Relaxed structures: SrSnSb2O8

In SrSnSb2O8, every Sr atom was replaced by Ca, Ba or Pb. Each began in the structure of SrSnSb2O8, and the atoms and the lattice relaxed within its symmetry.

CaSnSb2O8 (Cmmm), relaxed in r2SCAN (VASP):
{"group": "Cmmm", "cell": {"a": 6.665, "b": 7.013, "c": 6.408}, "sites": [["Ca", "2a", 0, 0, 0], ["O", "4i", 0, 0.3243, 0], ["O", "4j", 0, 0.3104, 0.5], ["O", "8o", 0.2094, 0, 0.2701], ["Sb", "4l", 0, 0.5, 0.2506], ["Sn", "2d", 0, 0, 0.5]]}

CaSnSb2O8 (Cmmm), relaxed in PBEsol (VASP):
{"group": "Cmmm", "cell": {"a": 6.673, "b": 7.026, "c": 6.428}, "sites": [["Ca", "2a", 0, 0, 0], ["O", "4i", 0, 0.3231, 0], ["O", "4j", 0, 0.3103, 0.5], ["O", "8o", 0.2077, 0, 0.2684], ["Sb", "4l", 0, 0.5, 0.2504], ["Sn", "2d", 0, 0, 0.5]]}

BaSnSb2O8 (C2/m), relaxed in PBEsol (VASP):
{"group": "C2/m", "cell": {"a": 8.363, "b": 5.867, "c": 8.009, "beta": 93.86}, "sites": [["Ba", "2a", 0, 0, 0], ["O", "4i", 0.192, 0.5, 0.0732], ["O", "4i", 0.2429, 0, 0.5079], ["O", "8j", 0.0064, 0.2332, 0.6965], ["Sb", "4i", 0.1246, 0.5, 0.2904], ["Sn", "2c", 0, 0, 0.5]]}

PbSnSb2O8 (C2/m), unstable to distortion according to a learned potential, relaxed in PBEsol (VASP):
{"group": "C2/m", "cell": {"a": 7.443, "b": 6.523, "c": 6.943, "beta": 99.88}, "sites": [["O", "4i", 0.1683, 0.5, 0.0066], ["O", "4i", 0.2211, 0.5, 0.4752], ["O", "8j", 0.0292, 0.2185, 0.7244], ["Pb", "2a", 0, 0, 0], ["Sb", "4i", 0.0415, 0.5, 0.237], ["Sn", "2c", 0, 0, 0.5]]}

CaSnSb2O8 (C2/m), held on the lattice of SrSnSb2O8, relaxed in r2SCAN (VASP):
{"group": "C2/m", "cell": {"a": 8.076, "b": 5.952, "c": 7.596, "beta": 93.87}, "sites": [["Ca", "2a", 0, 0, 0], ["O", "4i", 0.2049, 0.5, 0.0421], ["O", "4i", 0.2487, 0, 0.5207], ["O", "8j", 0.0001, 0.2255, 0.7166], ["Sb", "4i", 0.1203, 0.5, 0.2634], ["Sn", "2c", 0, 0, 0.5]]}

CaSnSb2O8 (C2/m), held on the lattice of SrSnSb2O8, relaxed in PBEsol (VASP):
{"group": "C2/m", "cell": {"a": 7.923, "b": 5.986, "c": 7.563, "beta": 94.33}, "sites": [["Ca", "2a", 0, 0, 0], ["O", "4i", 0.1994, 0.5, 0.0344], ["O", "4i", 0.2453, 0.5, 0.4804], ["O", "8j", 0.0049, 0.2215, 0.7212], ["Sb", "4i", 0.1139, 0.5, 0.2582], ["Sn", "2c", 0, 0, 0.5]]}
